Crystal record: CsRb3Pd2Te4 (C2)

CsRb3Pd2Te4 was derived from Cs2PdTe2 (Immm) by replacing 75% of the Cs by Rb in an ordered pattern.

Structure relaxed by r2SCAN in our DFT code. Also run on that structure: the hybrid HSE06 (VASP). Relaxed separately: PBEsol (our DFT code) and the machine-learned potential PET-OMat-S.

Computing times, on virtual CPUs of a shared AMD EPYC server
Method | k-points | One run
r2SCAN (our DFT code) | 4×4×4 | 1.7 min on 1 CPU
PBEsol (our DFT code) | 4×4×4 | 86 s on 1 CPU
SCAN (VASP) | 4×4×4 | not given
HSE06 (VASP) | 2×2×2 | not given
PET-OMat-S | n/a | under 1 s on 1 CPU
PBEsol+DMFT (w2dynamics) | 6×6×4 | not given
One run is the wall time to compute the 10-atom cell from scratch, at fixed geometry with those k-points, plus any analysis of its bands, orbitals and charges, which differs between methods. DMFT's k-points and times are for primitive cells, which can have fewer atoms, and one run covers its bands and all the iterations of its loop.

Spin-orbit coupling is left out of the properties listed below, though the crystal holds Te.

The crystal is monoclinic, C2 (No. 5), with a = 9.201 Å, b = 10.893 Å, c = 8.128 Å, β = 116.3°. Its sites are Pd 4c (0.004, 0.9996, 0.252); Te 4c (0.289, 0.4946, 0.390), 4c (0.210, 0.0043, 0.101); Rb 2a (0, 0.7019, 0), 2b (0, 0.6952, 1/2), 2a (0, 0.3032, 0); Cs 2b (0, 0.3026, 1/2).

Property | r2SCAN | HSE06 | PBEsol | PET-OMat-S
Band gap (eV) | 0.89 | 1.17 | 0.60 | n/a
Volume per atom (Å³) | 36.52 | n/a | 34.98 | 37.21
Bulk modulus (GPa) | n/a | n/a | 23 | 21
Harmonic-mean hole mass (m_e) | 0.63 | n/a | 0.52 | n/a
Shear modulus (GPa) | n/a | n/a | 7 | 8
Debye temperature from elasticity (K) | n/a | n/a | 119 | 128

In r2SCAN the gap is indirect; the valence edge is mainly Te p; the conduction edge is mainly Te p and Pd d. Dynamical mean-field theory (PBEsol+DMFT in w2dynamics; U = 5.1 eV and J = 0.7 eV on Pd d; a static U of 2 eV on Te p) describes the paramagnet at 600 K. Such results depend on U and J, and a gap is typically 0.6 eV off. The paramagnet is an insulator, whose states are 10% Pd d just below the gap and 24% just above. It has a gap of about 0.7 eV and no large unscreened d moment.

At 0 K, r2SCAN finds no imaginary vibration at the zone centre. Its r2SCAN energy of mixing from Cs2PdTe2 and Rb2PdTe2 in the Immm structure is +4 meV/atom.